Relaxed structures: CH3Cl

In CH3Cl, every Cl atom was replaced by Br or I. Each began in the structure of CH3Cl, and the atoms and the lattice relaxed within its symmetry.

CH3Br (P21/c), relaxed in PBEsol+D3(BJ) (SIESTA):
{"group": "P2_1/c", "cell": {"a": 4.059, "b": 8.799, "c": 7.379, "beta": 108.5}, "sites": [["Br", "4e", 0.4127, 0.17, 0.8886], ["C", "4e", 0.176, 0.1348, 0.3462], ["H", "4e", 0.0771, 0.6509, 0.2713], ["H", "4e", 0.1366, 0.1024, 0.4851], ["H", "4e", 0.3464, 0.051, 0.3032]]}

CH3I (P21/c), relaxed in rVV10 (our DFT code):
{"group": "P2_1/c", "cell": {"a": 4.362, "b": 9.48, "c": 8.049, "beta": 109.3}, "sites": [["C", "4e", 0.1836, 0.1211, 0.3628], ["H", "4e", 0.0563, 0.638, 0.2342], ["H", "4e", 0.1718, 0.0913, 0.4916], ["H", "4e", 0.3286, 0.0477, 0.3152], ["I", "4e", 0.4297, 0.1757, 0.9007]]}

CH3I (P21/c), relaxed in PBEsol+D3(BJ) (SIESTA):
{"group": "P2_1/c", "cell": {"a": 4.204, "b": 9.255, "c": 7.741, "beta": 108.41}, "sites": [["C", "4e", 0.1859, 0.1223, 0.3567], ["H", "4e", 0.0551, 0.637, 0.2576], ["H", "4e", 0.1425, 0.0949, 0.4888], ["H", "4e", 0.3534, 0.0415, 0.3199], ["I", "4e", 0.4354, 0.1739, 0.8971]]}

CH3Br (P21/c), held on the lattice of CH3Cl, relaxed in rVV10 (our DFT code) (doubtful):
{"group": "P2_1/c", "cell": {"a": 4.12, "b": 8.566, "c": 7.271, "beta": 109.37}, "sites": [["Br", "4e", 0.4197, 0.1755, 0.8975], ["C", "4e", 0.1741, 0.1229, 0.3525], ["H", "4e", 0.0886, 0.6474, 0.2404], ["H", "4e", 0.1879, 0.0812, 0.4965], ["H", "4e", 0.3057, 0.0457, 0.2809]]}

CH3Br (P21/c), held on the lattice of CH3Cl, relaxed in PBEsol+D3(BJ) (SIESTA):
{"group": "P2_1/c", "cell": {"a": 3.93, "b": 8.513, "c": 7.147, "beta": 108.62}, "sites": [["Br", "4e", 0.4138, 0.172, 0.9013], ["C", "4e", 0.1733, 0.126, 0.3579], ["H", "4e", 0.1142, 0.6484, 0.2309], ["H", "4e", 0.2032, 0.0777, 0.5081], ["H", "4e", 0.3074, 0.0503, 0.2738]]}
